Relaxed structures: LiI

In LiI, one I atom in 18 was replaced by S, Se or Br. All runs used one cell of 36 atoms, in which the atoms and the lattice relaxed.

LiI (P63mc), relaxed in PBEsol (GPAW):
{"group": "P6_3mc", "cell": {"a": 4.516, "c": 7.292}, "sites": [["I", "2b", "1/3", "2/3", 0.6233], ["Li", "2b", "1/3", "2/3", 0.0017]]}

S substituting for I in LiI (P63mc), 1 in 18, spin-polarized, relaxed in PBEsol (GPAW):
{"group": "R3m", "cell": {"a": 13.552, "c": 21.34}, "sites": [["I", "3a", 0, 0, 0.3467], ["I", "3a", 0, 0, 0.6849], ["I", "9b", 0.2175, 0.1087, 0.855], ["I", "9b", 0.219, 0.1095, 0.1754], ["I", "9b", 0.2209, 0.1104, 0.515], ["I", "18c", 0.0002, 0.3328, 0.6822], ["Li", "3a", 0, 0, 0.2186], ["Li", "3a", 0, 0, 0.5566], ["Li", "3a", 0, 0, 0.9036], ["Li", "9b", 0.202, 0.101, 0.0434], ["Li", "9b", 0.222, 0.111, 0.7245], ["Li", "9b", 0.2222, 0.4443, 0.0531], ["Li", "18c", 0.0004, 0.3302, 0.2201], ["S", "3a", 0, 0, 0.0262]]}

Se substituting for I in LiI (P63mc), 1 in 18, spin-polarized, relaxed in PBEsol (GPAW):
{"group": "R3m", "cell": {"a": 13.59, "c": 21.419}, "sites": [["I", "3a", 0, 0, 0.3465], ["I", "3a", 0, 0, 0.6848], ["I", "9b", 0.2197, 0.1099, 0.8544], ["I", "9b", 0.2197, 0.1099, 0.1763], ["I", "9b", 0.2206, 0.1103, 0.5149], ["I", "18c", 0.0019, 0.3333, 0.3486], ["Li", "3a", 0, 0, 0.2187], ["Li", "3a", 0, 0, 0.5566], ["Li", "3a", 0, 0, 0.896], ["Li", "9b", 0.2119, 0.106, 0.0453], ["Li", "9b", 0.2218, 0.1109, 0.7244], ["Li", "9b", 0.2218, 0.1109, 0.3866], ["Li", "18c", 0.0011, 0.3302, 0.2204], ["Se", "3a", 0, 0, 0.028]]}

Br substituting for I in LiI (P63mc), 1 in 18, relaxed in PBEsol (GPAW):
{"group": "R3m", "cell": {"a": 13.486, "c": 21.776}, "sites": [["Br", "3a", 0, 0, 0.0143], ["I", "3a", 0, 0, 0.348], ["I", "3a", 0, 0, 0.6816], ["I", "9b", 0.2196, 0.1098, 0.8496], ["I", "9b", 0.2204, 0.1102, 0.1786], ["I", "9b", 0.2222, 0.4443, 0.1813], ["I", "18c", 0.0024, 0.3351, 0.6813], ["Li", "3a", 0, 0, 0.222], ["Li", "3a", 0, 0, 0.5555], ["Li", "3a", 0, 0, 0.8969], ["Li", "9b", 0.2082, 0.1041, 0.0513], ["Li", "9b", 0.2219, 0.4439, 0.055], ["Li", "9b", 0.2222, 0.4444, 0.3894], ["Li", "18c", 0.0014, 0.3341, 0.8881]]}
